Cubic SrCa3O4 from first principles

This crystal was modelled from BaO (F-43m) by replacing Ba by Ca, then replacing 25% of the Ca by Sr in an ordered pattern.

Method
We optimised the atoms and lattice with plane-wave r2SCAN in our DFT code, keeping the symmetry. We then ran the hybrid HSE06 (our DFT code) on the result. For comparison we relaxed it with PBEsol (our DFT code) and the machine-learned potential MACE-MPA-0.

Computing times, on virtual CPUs of a shared AMD EPYC server
Method | k-points | One run
r2SCAN (our DFT code) | 5×5×5 | 22 s on 1 CPU
PBEsol (our DFT code) | 5×5×5 | 14 s on 1 CPU
r2SCAN+D4 (our DFT code) | 5×5×5 | 35 s on 1 CPU
HSE06 (our DFT code) | 3×3×3 | 37 s on 1 CPU
HSE06+BSE (VASP) | 5×5×5 | not given
MACE-MPA-0 | n/a | under 1 s on 1 CPU
One run is the wall time to compute the 8-atom cell from scratch, at fixed geometry with those k-points, plus any analysis of its bands, orbitals and charges, which differs between methods. The time of a method with +BSE in its name includes its semilocal bands and screening, but not the run whose gap it borrows.

Properties
Band gap (eV): r2SCAN gives 3.36, HSE06 gives 4.33, PBEsol gives 2.89
Formation energy (eV/atom): r2SCAN gives −2.909, PBEsol gives −2.762, MACE-MPA-0 gives −2.863
Volume per atom (Å³): r2SCAN gives 18.65, PBEsol gives 18.27, MACE-MPA-0 gives 19.48
Mean static permittivity: r2SCAN gives 6.8, PBEsol gives 7.2
Bulk modulus (GPa): PBEsol gives 77, MACE-MPA-0 gives 68
Harmonic-mean electron mass (m_e): r2SCAN gives 0.428, PBEsol gives 0.414
Mean electronic permittivity: r2SCAN gives 3.12, PBEsol gives 3.38

In r2SCAN the gap is direct in this ordered cell; the valence edge is mainly O p; the conduction edge is mainly Ca s and O s. Excitons were added by the Bethe-Salpeter equation (HSE06+BSE, in VASP), on r2SCAN bands moved rigidly to the gap of HSE06. The equation's k-mesh and limited bands can put its refractive index 5% off, or 10% near the absorption edge. HSE06's gap is often 1 to 3 eV too narrow in a wide-gap crystal, and about 1 eV in a thin film, which puts the excitons too low by as much, and an index up to 15% too high. In HSE06+BSE, the mean refractive index at 589 nm is 1.91.

Stability
At 0 K, r2SCAN finds no imaginary vibration at the zone centre. Its r2SCAN energy of mixing from CaO and SrO in the F-43m structure is +11 meV/atom.

Structure
data_SrCa3O4
_symmetry_space_group_name_H-M 'P-43m'
_symmetry_Int_Tables_number 215
_cell_length_a 5.304
_cell_length_b 5.304
_cell_length_c 5.304
_cell_angle_alpha 90
_cell_angle_beta 90
_cell_angle_gamma 90
loop_
_atom_site_label
_atom_site_fract_x
_atom_site_fract_y
_atom_site_fract_z
O1 0.2596 0.2596 0.2596
Sr1 0 0 0
Ca1 0 0.5 0.5

Sr has 4 O at 2.39 Å; Ca has 4 O at 2.27 Å.